Computed properties of ReTeMo2O12 (I4mm)

ReTeMo2O12 was derived from WMoO6 (P4mm; itself made from WO3 by substitution) by replacing 50% of the W by Te in an ordered pattern, then replacing W by Re.

VASP relaxed the cell in PBE, with PBE PAW potentials (O, Mo_sv, Te, Re), a 520 eV cutoff, Gaussian smearing of 0.1 eV. A copy was also relaxed with the machine-learned potential PET-OMAD-S.

Computing times, on virtual CPUs of a shared server
Method | k-points | One run
PBE (VASP) | 6×6×6 | 2.6 min on 6 CPUs
PET-OMAD-S | n/a | under 1 s on 1 CPU
One run is the wall time to compute the 16-atom cell from scratch, at fixed geometry with those k-points, plus any analysis of its bands, orbitals and charges, which differs between methods.

A machine-learned potential finds that this structure, once disturbed, distorts and gains at least 45 meV per atom. The density of states is a broadened average over interpolated bands, and can be 20% or more from the value at the Fermi level itself. The orbitals' densities at the program's own Fermi level add up to more than the PBE density of states. Two such values in three are over 10% too low, and some by half.

The crystal is tetragonal (I4mm). Its primitive cell in POSCAR format:
ReTeMo2O12
1.0
-3.8012 3.8012 3.875
3.8012 -3.8012 3.875
3.8012 3.8012 3.875
O Mo Te Re
12 2 1 1
Direct
0.7585 0.2585 0.5
0.2495 0.7495 0.5
0.7511 0.7511 0
0.2511 0.2511 0
0.2494 0.5005 0.2512
0.7552 0.0048 0.2496
0.0005 0.2517 0.7488
0.5048 0.7544 0.7504
0.7517 0.5005 0.7488
0.2544 0.0048 0.7504
0.0005 0.7494 0.2512
0.5048 0.2552 0.2496
0.9764 0.9764 0
0.4764 0.4764 0
0.5085 0.0085 0.5
0.0073 0.5073 0.5

At 0 K, PET-OMAD-S finds it unstable, with imaginary vibration at the zone centre (down to 268i cm⁻¹).

Property | PBE | PET-OMAD-S
Formation energy (eV/atom) | −1.508 | n/a
Volume per atom (Å³) | 14.00 | 14.54
Density of states within 0.4 eV of E_F (states/eV per atom) | 0.23 | n/a

It has no band gap in PBE, and the states at the Fermi level are mainly Mo d, Re d and O p.